Relaxed structures: K6Hg3O

In K6Hg3O, every Hg atom was replaced by Zn or Cd. Each began in the structure of K6Hg3O, and the atoms and the lattice relaxed within its symmetry.

K6Hg3O (C2/m), relaxed in PBEsol (our DFT code):
{"group": "C2/m", "cell": {"a": 13.138, "b": 7.754, "c": 7.171, "beta": 96.24}, "sites": [["Hg", "2a", 0, 0, 0], ["Hg", "4i", 0.167, 0, 0.7834], ["K", "4i", 0.1323, 0.5, 0.8077], ["K", "8j", 0.1042, 0.2661, 0.3565], ["O", "2d", 0, 0.5, 0.5]]}

K6Hg3O (C2/m), relaxed in HSE03 (our DFT code):
{"group": "C2/m", "cell": {"a": 13.496, "b": 7.998, "c": 7.35, "beta": 96.29}, "sites": [["Hg", "2a", 0, 0, 0], ["Hg", "4i", 0.1672, 0, 0.7844], ["K", "4i", 0.1316, 0.5, 0.8005], ["K", "8j", 0.1015, 0.2703, 0.3559], ["O", "2d", 0, 0.5, 0.5]]}

K6Zn3O (C2/m), relaxed in HSE03 (our DFT code):
{"group": "C2/m", "cell": {"a": 13.462, "b": 7.893, "c": 7.108, "beta": 91.47}, "sites": [["K", "4i", 0.1233, 0.5, 0.7958], ["K", "8j", 0.1059, 0.2654, 0.3475], ["O", "2d", 0, 0.5, 0.5], ["Zn", "2a", 0, 0, 0], ["Zn", "4i", 0.158, 0, 0.8147]]}

K6Zn3O (C2/m), relaxed in HSE06 (our DFT code):
{"group": "C2/m", "cell": {"a": 13.459, "b": 7.894, "c": 7.106, "beta": 91.43}, "sites": [["K", "4i", 0.123, 0.5, 0.7959], ["K", "8j", 0.1058, 0.2653, 0.3475], ["O", "2d", 0, 0.5, 0.5], ["Zn", "2a", 0, 0, 0], ["Zn", "4i", 0.1578, 0, 0.8152]]}

K6Cd3O (C2/m), relaxed in r2SCAN (our DFT code):
{"group": "C2/m", "cell": {"a": 13.733, "b": 7.838, "c": 7.199, "beta": 92.97}, "sites": [["Cd", "2a", 0, 0, 0], ["Cd", "4i", 0.17, 0, 0.808], ["K", "4i", 0.1209, 0.5, 0.8008], ["K", "8j", 0.1055, 0.265, 0.3584], ["O", "2d", 0, 0.5, 0.5]]}

K6Cd3O (C2/m), relaxed in HSE03 (our DFT code):
{"group": "C2/m", "cell": {"a": 13.9, "b": 7.965, "c": 7.346, "beta": 93.84}, "sites": [["Cd", "2a", 0, 0, 0], ["Cd", "4i", 0.1713, 0, 0.8088], ["K", "4i", 0.121, 0.5, 0.7974], ["K", "8j", 0.1036, 0.2687, 0.3594], ["O", "2d", 0, 0.5, 0.5]]}

K6Cd3O (C2/m), relaxed in HSE06 (our DFT code):
{"group": "C2/m", "cell": {"a": 13.905, "b": 7.966, "c": 7.338, "beta": 93.69}, "sites": [["Cd", "2a", 0, 0, 0], ["Cd", "4i", 0.1714, 0, 0.81], ["K", "4i", 0.1206, 0.5, 0.7973], ["K", "8j", 0.1036, 0.2686, 0.3593], ["O", "2d", 0, 0.5, 0.5]]}

K6Cd3O (C2/m), relaxed in LDA (CP2K):
{"group": "C2/m", "cell": {"a": 13.362, "b": 7.468, "c": 6.911, "beta": 93.21}, "sites": [["Cd", "2a", 0, 0, 0], ["Cd", "4i", 0.1759, 0, 0.8129], ["K", "4i", 0.1192, 0.5, 0.8084], ["K", "8j", 0.1081, 0.2608, 0.362], ["O", "2d", 0, 0.5, 0.5]]}

K6Zn3O (C2/m), held on the lattice of K6Hg3O, relaxed in PBEsol (our DFT code):
{"group": "C2/m", "cell": {"a": 13.137, "b": 7.755, "c": 7.172, "beta": 96.25}, "sites": [["K", "4i", 0.1308, 0.5, 0.811], ["K", "8j", 0.1038, 0.2639, 0.3556], ["O", "2d", 0, 0.5, 0.5], ["Zn", "2a", 0, 0, 0], ["Zn", "4i", 0.1462, 0, 0.8122]]}

K6Zn3O (C2/m), held on the lattice of K6Hg3O, relaxed in r2SCAN (our DFT code):
{"group": "C2/m", "cell": {"a": 13.203, "b": 7.823, "c": 7.235, "beta": 96.5}, "sites": [["K", "4i", 0.1306, 0.5, 0.8122], ["K", "8j", 0.1035, 0.2637, 0.3574], ["O", "2d", 0, 0.5, 0.5], ["Zn", "2a", 0, 0, 0], ["Zn", "4i", 0.1431, 0, 0.8131]]}

K6Zn3O (C2/m), held on the lattice of K6Hg3O, relaxed in HSE03 (our DFT code):
{"group": "C2/m", "cell": {"a": 13.52, "b": 7.991, "c": 7.341, "beta": 96.0}, "sites": [["K", "4i", 0.1291, 0.5, 0.8028], ["K", "8j", 0.1017, 0.2682, 0.3553], ["O", "2d", 0, 0.5, 0.5], ["Zn", "2a", 0, 0, 0], ["Zn", "4i", 0.149, 0, 0.813]]}

K6Zn3O (C2/m), held on the lattice of K6Hg3O, relaxed in HSE06 (our DFT code):
{"group": "C2/m", "cell": {"a": 13.517, "b": 7.995, "c": 7.335, "beta": 95.87}, "sites": [["K", "4i", 0.1287, 0.5, 0.8026], ["K", "8j", 0.1017, 0.2682, 0.355], ["O", "2d", 0, 0.5, 0.5], ["Zn", "2a", 0, 0, 0], ["Zn", "4i", 0.149, 0, 0.8135]]}
